Relaxed structures: Si5GeN8

Shear strain was applied to Si5GeN8 between [001] and [010]. The strain is the decrease of the right angle between them, in hundredths of a radian. Indices refer to the conventional cell of the ordered crystal (Cc). On the hexagonal axes of the simpler crystal in which Si and Ge aren't told apart, [001] is of the type <0001> and [010] is of the type <10-10>. Only the atoms relaxed in the strained cells.

Si5GeN8 (Cc), relaxed in PBEsol (GPAW):
{"group": "Cc", "cell": {"a": 7.846, "b": 13.645, "c": 5.707, "beta": 90.63}, "sites": [["Ge", "4a", 0.2044, 0.2861, 0.6948], ["N", "4a", 0.1575, 0.154, 0.7366], ["N", "4a", 0.1593, 0.1577, 0.2374], ["N", "4a", 0.1833, 0.4949, 0.7357], ["N", "4a", 0.2827, 0.3305, 0.983], ["N", "4a", 0.359, 0.3053, 0.4602], ["N", "4a", 0.3672, 0.0232, 0.4671], ["N", "4a", 0.4905, 0.1645, 0.1303], ["N", "4a", 0.4999, 0.4999, 0.4902], ["Si", "4a", 0.0436, 0.125, 0.987], ["Si", "4a", 0.1695, 0.0828, 0.4873], ["Si", "4a", 0.2896, 0.4581, 0.994], ["Si", "4a", 0.3246, 0.2432, 0.197], ["Si", "4a", 0.469, 0.0406, 0.1957]]}

Si5GeN8 (Cc), +2.25% shear strain between [001] and [010], relaxed in PBEsol (GPAW):
28
Lattice="-5.707 -0.0642 -0.0013 -0.0846 -0.0009 -7.8456 -0.0345 -6.8221 3.9228" pbc="T T T"
Si -0.103 -0.571 -6.192
N -0.195 -2.311 -6.137
Ge -1.833 -2.936 -5.529
N -1.566 -0.083 -5.357
Si -0.172 -5.121 -4.264
N -2.176 -2.261 -3.85
Si -1.777 -0.576 -3.682
N -0.222 -0.319 -2.886
N -0.3 -4.177 -2.812
Si -1.801 -3.34 -2.546
Si -2.987 -6.282 -2.275
N -3.02 -4.54 -2.224
Ge -4.658 -3.952 -1.603
N -4.453 -6.801 -1.442
N -1.533 -2.166 -1.255
Si -0.11 -1.13 -1.331
N -4.391 -2.155 -1.239
Si -2.957 -1.742 -0.344
N -2.91 -0.036 0.001
N -0.056 -0.003 0.002
N -5.015 -4.627 0.075
Si -4.663 -6.322 0.245
N -3.104 -6.54 1.048
N -3.104 -2.7 1.101
Si -4.601 -3.557 1.373
Si -2.952 -5.725 2.594
N -4.379 -4.716 2.676
N -1.53 -4.741 2.689

Si5GeN8 (Cc), +4.5% shear strain between [001] and [010], relaxed in PBEsol (GPAW):
28
Lattice="-5.707 -0.1284 -0.0013 -0.0846 -0.0019 -7.8456 -0.1112 -6.8216 3.9228" pbc="T T T"
Si -0.104 -0.571 -6.188
N -0.229 -2.308 -6.136
Ge -1.866 -2.954 -5.532
N -1.565 -0.094 -5.351
Si -0.224 -5.126 -4.264
N -2.199 -2.276 -3.853
Si -1.776 -0.598 -3.684
N -0.225 -0.321 -2.89
N -0.343 -4.19 -2.807
Si -1.845 -3.36 -2.545
Si -3.06 -6.314 -2.276
N -3.066 -4.57 -2.233
Ge -4.704 -4.001 -1.602
N -4.527 -6.851 -1.445
N -1.554 -2.181 -1.26
Si -0.134 -1.13 -1.332
N -4.411 -2.208 -1.242
Si -2.982 -1.779 -0.345
N -2.91 -0.072 0.002
N -0.055 -0.006 0.003
N -5.067 -4.676 0.075
Si -4.739 -6.376 0.249
N -3.177 -6.575 1.055
N -3.139 -2.742 1.096
Si -4.636 -3.61 1.37
Si -3.006 -5.757 2.597
N -4.436 -4.762 2.68
N -1.586 -4.761 2.692

Si5GeN8 (Cc), +6.75% shear strain between [001] and [010], relaxed in PBEsol (GPAW):
28
Lattice="-5.707 -0.1926 -0.0013 -0.0846 -0.0028 -7.8456 -0.188 -6.8211 3.9228" pbc="T T T"
Si -0.105 -0.571 -6.184
N -0.264 -2.306 -6.138
Ge -1.899 -2.971 -5.535
N -1.564 -0.104 -5.343
N -4.579 -4.809 -5.162
Si -0.276 -5.131 -4.263
N -2.221 -2.292 -3.855
Si -1.775 -0.619 -3.685
N -0.227 -0.322 -2.893
N -0.387 -4.204 -2.802
Si -1.889 -3.381 -2.545
Si -3.134 -6.346 -2.278
N -3.113 -4.6 -2.243
Ge -4.75 -4.049 -1.602
N -4.601 -6.901 -1.446
N -1.575 -2.197 -1.264
Si -0.156 -1.131 -1.332
N -4.431 -2.261 -1.245
Si -3.006 -1.815 -0.346
N -2.91 -0.108 0.004
N -0.055 -0.01 0.005
N -5.117 -4.725 0.074
Si -4.813 -6.431 0.252
N -3.251 -6.61 1.063
N -3.175 -2.783 1.092
Si -4.671 -3.663 1.366
Si -3.061 -5.788 2.601
N -1.643 -4.781 2.694
